Relaxed structures: UPdSb2

In UPdSb2, one Sb atom in 16 (4-fold site) was replaced by Si, Ga or Pb. All runs used one cell of 32 atoms, in which the atoms and the lattice relaxed.

Si substituting for Sb (4-fold site) in UPdSb2 (P4/nmm), 1 in 16, spin-polarized, relaxed in PBEsol:
{"group": "I4mm", "cell": {"a": 6.069, "c": 37.591}, "sites": [["Pd", "8c", 0.2369, 0.2369, 0.1275], ["Pd", "8c", 0.25, 0.25, 0.8746], ["Sb", "2a", 0, 0, 0.4201], ["Sb", "2a", 0, 0, 0.6691], ["Sb", "2a", 0, 0, 0.9201], ["Sb", "4b", 0, 0.5, 0.0815], ["Sb", "4b", 0, 0.5, 0.329], ["Sb", "8c", 0.2493, 0.2493, 0.2487], ["Sb", "8c", 0.2498, 0.2498, 0.5005], ["Si", "2a", 0, 0, 0.1673], ["U", "2a", 0, 0, 0.0641], ["U", "2a", 0, 0, 0.3124], ["U", "2a", 0, 0, 0.5639], ["U", "2a", 0, 0, 0.8124], ["U", "4b", 0, 0.5, 0.1855], ["U", "4b", 0, 0.5, 0.4369]]}

Ga substituting for Sb (4-fold site) in UPdSb2 (P4/nmm), 1 in 16, spin-polarized, relaxed in PBEsol:
{"group": "I4mm", "cell": {"a": 6.09, "c": 37.473}, "sites": [["Ga", "2a", 0, 0, 0.1704], ["Pd", "8c", 0.2367, 0.2367, 0.1272], ["Pd", "8c", 0.25, 0.25, 0.3745], ["Sb", "2a", 0, 0, 0.42], ["Sb", "2a", 0, 0, 0.6688], ["Sb", "2a", 0, 0, 0.9199], ["Sb", "4b", 0, 0.5, 0.0815], ["Sb", "4b", 0, 0.5, 0.329], ["Sb", "8c", 0.2493, 0.2493, 0.2487], ["Sb", "8c", 0.2496, 0.2496, 0.5004], ["U", "2a", 0, 0, 0.0639], ["U", "2a", 0, 0, 0.3125], ["U", "2a", 0, 0, 0.5641], ["U", "2a", 0, 0, 0.8127], ["U", "4b", 0, 0.5, 0.1853], ["U", "4b", 0, 0.5, 0.4366]]}

Pb substituting for Sb (4-fold site) in UPdSb2 (P4/nmm), 1 in 16, spin-polarized, relaxed in PBEsol:
{"group": "I4mm", "cell": {"a": 6.114, "c": 37.537}, "sites": [["Pb", "2a", 0, 0, 0.1716], ["Pd", "8c", 0.2466, 0.2466, 0.6246], ["Pd", "8c", 0.2498, 0.2498, 0.375], ["Sb", "2a", 0, 0, 0.4202], ["Sb", "2a", 0, 0, 0.6709], ["Sb", "2a", 0, 0, 0.9201], ["Sb", "4b", 0, 0.5, 0.0799], ["Sb", "4b", 0, 0.5, 0.3298], ["Sb", "8c", 0.2498, 0.2498, 0], ["Sb", "8c", 0.2498, 0.2498, 0.7499], ["U", "2a", 0, 0, 0.064], ["U", "2a", 0, 0, 0.3135], ["U", "2a", 0, 0, 0.5634], ["U", "2a", 0, 0, 0.8137], ["U", "4b", 0, 0.5, 0.1863], ["U", "4b", 0, 0.5, 0.4364]]}
